Relaxed structures: Pt4GeSi3

One point defect at a time was put into Pt4GeSi3: Si-on-Ge antisite; Pt interstitial. The perfect cell has 32 atoms. Its lattice was held, and the atoms relaxed.

Pt4GeSi3 (Pmc21), relaxed in PBE (VASP):
{"group": "Pmc2_1", "cell": {"a": 3.648, "b": 12.115, "c": 5.706}, "sites": [["Ge", "2a", 0, 0.1704, 0.8193], ["Pt", "2a", 0, 0.0272, 0.5007], ["Pt", "2a", 0, 0.4767, 0.0115], ["Pt", "2b", 0.5, 0.2241, 0.4862], ["Pt", "2b", 0.5, 0.2872, 0.0022], ["Si", "2a", 0, 0.3348, 0.3185], ["Si", "2b", 0.5, 0.0821, 0.1832], ["Si", "2b", 0.5, 0.4148, 0.6785]]}

A neutral Si-on-Ge antisite in Pt4GeSi3 (Pmc21), 32-atom cell, relaxed in PBE (VASP):
32
Lattice="-3.6481 0 -5.706 3.6481 0 -5.706 0 -12.1145 0" pbc="T T T"
Pt 0 -0.279 -11.395
Si 0 -10.077 -10.381
Si 0 -4.052 -10.375
Pt 0 -11.739 -8.606
Pt 0 -5.763 -8.62
Pt -1.787 -9.402 -8.499
Pt 1.787 -9.402 -8.499
Si 0 -8.053 -7.525
Ge 0 -2.049 -7.545
Si -1.828 -11.101 -6.744
Si 1.828 -11.101 -6.744
Si -1.82 -5.033 -6.724
Si 1.82 -5.033 -6.724
Pt 0 -6.375 -5.768
Pt -1.896 -8.692 -5.692
Pt 1.896 -8.692 -5.692
Pt 0 -0.32 -5.737
Pt -1.823 -2.71 -5.623
Pt 1.823 -2.71 -5.623
Ge 0 -10.05 -4.678
Si 0 -4.059 -4.666
Si -1.831 -7.087 -3.878
Si 1.831 -7.087 -3.878
Si -1.813 -0.989 -3.895
Si 1.813 -0.989 -3.895
Pt 0 -11.779 -2.851
Pt 0 -5.782 -2.917
Pt -1.819 -3.475 -2.859
Pt 1.819 -3.475 -2.859
Si 0 -8.075 -1.833
Ge 0 -2.054 -1.802
Pt 0 -6.345 -0.061

A neutral Pt interstitial in Pt4GeSi3 (Pmc21), 32-atom cell, relaxed in PBE (VASP):
33
Lattice="-3.6481 0 -5.706 3.6481 0 -5.706 0 -12.1145 0" pbc="T T T"
Ge -0.053 -9.944 -10.333
Si -0.011 -4.129 -10.26
Pt 0.178 -11.675 -8.553
Pt 0.042 -5.863 -8.527
Pt 1.767 -3.697 -8.461
Pt -1.688 -3.612 -8.458
Pt -1.722 -9.364 -8.434
Ge 0.065 -2.069 -7.554
Si 0.052 -8.081 -7.49
Si 1.822 -11.031 -6.725
Si -1.939 -11.009 -6.648
Si -1.87 -5.093 -6.629
Si 1.763 -5.129 -6.597
Pt -0.12 -0.192 -5.906
Pt -1.869 -8.646 -5.666
Pt 1.752 -8.622 -5.702
Pt -0.091 -6.423 -5.685
Pt 3.587 -6.382 -5.675
Pt 1.802 -2.867 -5.593
Pt -1.917 -2.807 -5.6
Pt 3.454 -0.314 -5.612
Ge 0.01 -10.076 -4.633
Si -0.062 -4.212 -4.621
Si -1.856 -0.614 -4.176
Si -1.777 -7.096 -3.791
Si 1.856 -7.118 -3.802
Pt -0.029 -1.949 -3.799
Si 2.015 -0.877 -3.751
Pt -1.722 -9.348 -2.758
Pt 0.077 -5.814 -2.818
Pt 0.137 -11.558 -2.65
Si 0.06 -8.056 -1.758
Ge -0.064 -2.232 -1.453
